Relaxed structures: Cd5SSeTe3

Films of Cd5SSeTe3 with (11-20) faces were cut to different thicknesses. Each has the bulk's composition, and bare surfaces. Indices refer to the conventional cell of the ordered crystal (R3m). The in-plane lattice was held at the bulk's, and all atoms relaxed.

The (11-20) surface of Cd5SSeTe3 (R3m), 4.4 Å film, relaxed in r2SCAN (VASP):
20
Lattice="18.5033 -0.0002 0 -1.086 7.6883 0 0 0 15.2207" pbc="T T F"
Te 12.152 0.361 6.132
Te 7.753 4.772 6.094
Te 0.161 6.29 6.114
Se 4.518 1.685 6.398
S 15.432 3.312 6.638
Cd 10.177 5.624 7.2
Cd 14.6 1.043 7.266
Cd 6.861 2.417 7.299
Cd 17.737 3.968 7.338
Cd 2.591 7.047 7.253
Cd 18.28 0.123 7.883
Cd 6.318 6.261 7.922
Cd 10.72 1.78 8.021
Cd 3.134 3.203 7.968
Cd 14.057 4.887 7.955
S 14.889 7.156 8.582
Se 3.975 5.529 8.822
Te 8.296 0.928 9.127
Te 0.704 2.446 9.107
Te 11.609 4.205 9.089

The (11-20) surface of Cd5SSeTe3 (R3m), 4.4 Å film, relaxed in PBEsol (VASP):
20
Lattice="18.3311 -0.0001 0 -1.0759 7.6164 0 0 0 15.2207" pbc="T T F"
Te 12.045 0.351 6.134
Te 7.681 4.736 6.102
Te 0.155 6.235 6.12
Se 4.471 1.669 6.384
S 15.282 3.288 6.615
Cd 10.087 5.567 7.211
Cd 14.471 1.036 7.268
Cd 6.796 2.394 7.294
Cd 17.569 3.926 7.333
Cd 2.571 6.975 7.255
Cd 18.107 0.118 7.888
Cd 6.258 6.202 7.926
Cd 10.625 1.758 8.01
Cd 3.108 3.167 7.966
Cd 13.933 4.844 7.952
S 14.744 7.096 8.605
Se 3.933 5.477 8.837
Te 8.219 0.928 9.119
Te 0.693 2.427 9.1
Te 11.507 4.159 9.086

The (11-20) surface of Cd5SSeTe3 (R3m), 6.7 Å film, relaxed in r2SCAN (VASP):
30
Lattice="18.5033 -0.0002 0 -1.086 7.6883 0 0 0 17.4415" pbc="T T F"
Te 12.142 0.455 6.188
Te 7.508 5.029 6.171
Te -0.056 6.551 6.194
Se 4.35 1.837 6.421
S 15.306 3.369 6.605
Cd 10.134 5.611 6.847
Cd 6.821 2.451 6.897
Cd 17.677 4.006 6.912
Cd 2.554 7.083 6.992
Cd 14.724 0.985 7.06
Te 8.338 0.989 8.721
Cd 11.2 1.332 8.721
Te 0.675 2.513 8.721
Cd 3.506 2.886 8.721
Te 11.608 4.159 8.721
Cd 14.438 4.542 8.721
Se 3.889 5.589 8.721
Cd 6.586 5.898 8.721
S 14.854 7.159 8.721
Cd 17.447 7.422 8.721
Cd 14.724 0.985 10.381
Cd 2.554 7.083 10.449
Cd 6.821 2.451 10.544
Cd 17.677 4.006 10.53
Cd 10.134 5.611 10.595
S 15.306 3.369 10.836
Se 4.35 1.837 11.021
Te -0.056 6.551 11.247
Te 12.142 0.455 11.253
Te 7.508 5.029 11.271

The (11-20) surface of Cd5SSeTe3 (R3m), 6.7 Å film, relaxed in PBEsol (VASP):
30
Lattice="18.3311 -0.0001 0 -1.0759 7.6164 0 0 0 17.4415" pbc="T T F"
Te 12.024 0.461 6.204
Te 7.439 4.985 6.186
Te -0.058 6.496 6.212
Se 4.303 1.828 6.423
S 15.152 3.342 6.606
Cd 6.757 2.43 6.93
Cd 17.506 3.975 6.945
Cd 10.042 5.564 6.874
Cd 2.53 7.019 7.022
Cd 14.583 0.975 7.09
Te 8.269 0.966 8.721
Cd 11.097 1.316 8.721
Te 0.674 2.482 8.721
Cd 3.48 2.849 8.721
Te 11.509 4.113 8.721
Cd 14.314 4.488 8.721
Se 3.864 5.527 8.721
Cd 6.538 5.829 8.721
S 14.72 7.082 8.721
Cd 17.288 7.346 8.721
Cd 14.583 0.975 10.352
Cd 2.53 7.019 10.42
Cd 6.757 2.43 10.512
Cd 17.506 3.975 10.497
Cd 10.042 5.564 10.567
S 15.152 3.342 10.835
Se 4.303 1.828 11.018
Te 12.024 0.461 11.238
Te -0.058 6.496 11.229
Te 7.439 4.985 11.255

The (11-20) surface of Cd5SSeTe3 (R3m), 8.9 Å film, relaxed in r2SCAN (VASP):
40
Lattice="18.5033 -0.0002 0 -1.086 7.6883 0 0 0 19.6622" pbc="T T F"
Te 7.579 4.991 6.03
Te 12.163 0.448 6.082
Te -0.024 6.507 6.072
Se 4.31 1.84 6.421
S 15.324 3.367 6.684
Cd 10.132 5.663 6.93
Cd 6.752 2.523 6.988
Cd 17.68 4.058 7.06
Cd 2.486 7.117 7.125
Cd 14.629 1.023 7.237
Cd 11.022 1.453 8.437
Cd 6.526 5.994 8.429
Cd 17.338 7.516 8.435
Cd 3.421 2.971 8.618
Cd 14.416 4.615 8.67
Te 8.226 1.046 8.809
Te 11.595 4.211 8.802
Se 3.883 5.633 8.784
S 14.808 7.207 8.821
Te 0.616 2.541 8.87
S 15.351 3.362 10.841
Te 0.073 6.385 10.792
Te 12.138 0.367 10.86
Se 4.426 1.789 10.878
Te 7.683 4.89 10.853
Cd 14.959 0.771 10.992
Cd 2.878 6.815 11.044
Cd 7.069 2.15 11.233
Cd 17.881 3.672 11.227
Cd 10.479 5.297 11.226
Cd 14.086 4.867 12.425
Cd 3.029 3.273 12.537
Cd 18.223 0.214 12.602
Cd 10.675 1.819 12.732
Cd 6.209 6.367 12.675
S 14.781 7.211 12.979
Se 3.767 5.685 13.241
Te 8.122 1.147 13.632
Te 0.519 2.663 13.59
Te 11.62 4.292 13.58

The (11-20) surface of Cd5SSeTe3 (R3m), 8.9 Å film, relaxed in PBEsol (VASP):
40
Lattice="18.3311 -0.0001 0 -1.0759 7.6164 0 0 0 19.6622" pbc="T T F"
Te 12.049 0.448 6.105
Te 7.515 4.944 6.052
Te -0.023 6.442 6.099
Se 4.265 1.83 6.433
S 15.167 3.346 6.699
Cd 6.688 2.503 7.03
Cd 10.04 5.614 6.969
Cd 17.506 4.019 7.106
Cd 2.461 7.053 7.158
Cd 14.487 1.02 7.272
Cd 10.918 1.437 8.443
Cd 6.474 5.936 8.433
Cd 17.179 7.44 8.444
Cd 3.394 2.942 8.627
Cd 14.28 4.569 8.69
Te 8.153 1.033 8.831
Te 11.486 4.167 8.824
Se 3.855 5.58 8.799
S 14.672 7.138 8.832
Te 0.615 2.511 8.89
Te 12.023 0.359 10.838
S 15.21 3.329 10.83
Te 7.615 4.842 10.831
Te 0.077 6.319 10.773
Se 4.393 1.772 10.863
Cd 14.818 0.761 10.972
Cd 2.856 6.75 11.035
Cd 7.012 2.128 11.229
Cd 17.717 3.632 11.218
Cd 10.38 5.245 11.219
Cd 13.949 4.828 12.39
Cd 2.999 3.245 12.504
Cd 18.044 0.211 12.556
Cd 6.15 6.311 12.632
Cd 10.578 1.806 12.694
S 14.629 7.154 12.964
Se 3.727 5.638 13.229
Te 8.052 1.136 13.61
Te 0.514 2.634 13.563
Te 11.511 4.256 13.557
